Crystal record: Cr3RuAs4 (P2/m)

This crystal was modelled from Cr3FeAs4 (P2/m; itself made from CrAs by substitution) by replacing Fe by Ru.

How was it computed?
PBEsol: plane-wave DFT (VASP), gave the structure
PET-OMat-S: machine-learned potential, relaxed for itself
r2SCAN: meta-GGA DFT (our DFT code), at the PBEsol geometry

Computing times, on virtual CPUs of a shared Intel Xeon (Granite Rapids) server
Method | k-points | One run
PBEsol (VASP) | 8×11×7 | not given
r2SCAN (our DFT code) | 8×11×7 | 2.1 min on 8 CPUs
PET-OMat-S | n/a | under 1 s on 1 CPU
One run is the wall time to compute the 8-atom cell from scratch, at fixed geometry with those k-points, plus any analysis of its bands, orbitals and charges, which differs between methods.

A machine-learned potential finds that this structure, once disturbed, distorts and gains at least 56 meV per atom. The density of states is a broadened average over interpolated bands, and can be 20% or more from the value at the Fermi level itself. The spins were started parallel, and another order may lie lower.

Where are the atoms?
{"space_group": "P2/m (No. 10)", "abc_angstrom": [5.485, 3.663, 6.179], "angles": [90, 90.29, 90], "sites": [["Cr", "1a", 0, 0, 0], ["Cr", "1d", 0.5, 0, 0], ["Cr", "1h", 0.5, 0.5, 0.5], ["Ru", "1f", 0, 0.5, 0.5], ["As", "2m", 0.249, 0, 0.6642], ["As", "2n", 0.2514, 0.5, 0.1597]]}

What does the calculation predict?
Property | PBEsol | PET-OMat-S | r2SCAN
Formation energy (eV/atom) | −0.141 | −0.141 | n/a
Spin moment per atom (μB) | 0.93 | n/a | 1.05
Volume per atom (Å³) | 15.52 | 16.23 | n/a
Bulk modulus (GPa) | n/a | 108 | n/a
Density of states at E_F (states/eV per atom) | 0.62 | n/a | 0.44

It has no band gap in PBEsol.

What is known of its stability?
At 0 K, PET-OMat-S finds it unstable, with imaginary vibration at the zone centre (down to 115i cm⁻¹).